Relaxed structures: Zr2VN3

In Zr2VN3, every V atom was replaced by Al or Mo. Each began in the structure of Zr2VN3, and the atoms and the lattice relaxed within its symmetry.

Zr2AlN3 (I4/mmm), relaxed in PBEsol (VASP):
{"group": "I4/mmm", "cell": {"a": 3.134, "c": 13.308}, "sites": [["Al", "2b", 0, 0, 0.5], ["N", "2a", 0, 0, 0], ["N", "4e", 0, 0, 0.3487], ["Zr", "4e", 0, 0, 0.1667]]}

Zr2AlN3 (I4/mmm), relaxed in PBE (SIESTA):
{"group": "I4/mmm", "cell": {"a": 3.165, "c": 13.466}, "sites": [["Al", "2b", 0, 0, 0.5], ["N", "2a", 0, 0, 0], ["N", "4e", 0, 0, 0.3489], ["Zr", "4e", 0, 0, 0.1666]]}

Zr2MoN3 (I4/mmm), unstable to distortion according to a learned potential, relaxed in r2SCAN (VASP):
{"group": "I4/mmm", "cell": {"a": 3.181, "c": 13.618}, "sites": [["Mo", "2b", 0, 0, 0.5], ["N", "2a", 0, 0, 0], ["N", "4e", 0, 0, 0.3299], ["Zr", "4e", 0, 0, 0.1572]]}

Zr2MoN3 (started in I4/mmm), unstable to distortion according to a learned potential, relaxed in PBE (SIESTA):
{"group": "Immm", "cell": {"a": 3.194, "b": 3.196, "c": 13.632}, "sites": [["Mo", "2c", 0, 0, 0.5], ["N", "2a", 0, 0, 0], ["N", "4i", 0, 0, 0.3306], ["Zr", "4i", 0, 0, 0.1579]]}

Zr2AlN3 (C2/m), held on the lattice of Zr2VN3, relaxed in PBEsol (VASP):
{"group": "C2/m", "cell": {"a": 13.653, "b": 3.151, "c": 3.144, "beta": 103.25}, "sites": [["Al", "2d", 0, 0.5, 0.5], ["N", "2a", 0, 0, 0], ["N", "4i", 0.1513, 0.5, 0.6512], ["Zr", "4i", 0.1666, 0, 0.1666]]}
